Monoclinic CuZnS4 from first principles

The starting structure is that of CuS2 (Pa-3), with half of the Cu replaced by Zn in one ordered arrangement.

PBE: plane-wave DFT (VASP), gave the structure
PET-OMat-S: machine-learned potential, relaxed for itself

Computing times, on virtual CPUs of a shared server
Method | k-points | One run
PBE (VASP) | 5×5×5 | 6.1 min on 1 CPU
PET-OMat-S | n/a | under 1 s on 1 CPU
One run is the wall time to compute the 12-atom cell from scratch, at fixed geometry with those k-points, plus any analysis of its bands, orbitals and charges, which differs between methods.

The density of states is a broadened average over interpolated bands, and can be 20% or more from the value at the Fermi level itself. The formation energy's elemental references include the S8 molecule.

The crystal is monoclinic (P21/c). Its primitive cell in POSCAR format:
CuZnS4
1.0
5.895 0 0.0045
0 5.9091 0
0.0046 0 5.9333
S Cu Zn
8 2 2
Direct
0.1103 0.5943 0.9034
0.8897 0.4057 0.0966
0.4094 0.1058 0.8972
0.8897 0.0943 0.5966
0.5906 0.6058 0.6028
0.4094 0.3942 0.3972
0.1103 0.9057 0.4034
0.5906 0.8942 0.1028
0.5 0.5 0
0.5 0 0.5
0 0.5 0.5
0 0 0

Property | Method and value
Formation energy (eV/atom) | PBE gives −0.219, PET-OMat-S gives −0.225
Volume per atom (Å³) | PBE gives 17.22, PET-OMat-S gives 17.17
Bulk modulus (GPa) | PET-OMat-S gives 70
Density of states within 0.4 eV of E_F (states/eV per atom) | PBE gives 0.35

It has no band gap in PBE, and the states at the Fermi level are mainly S p and Cu d.

At 0 K, PET-OMat-S finds no imaginary vibration at the zone centre.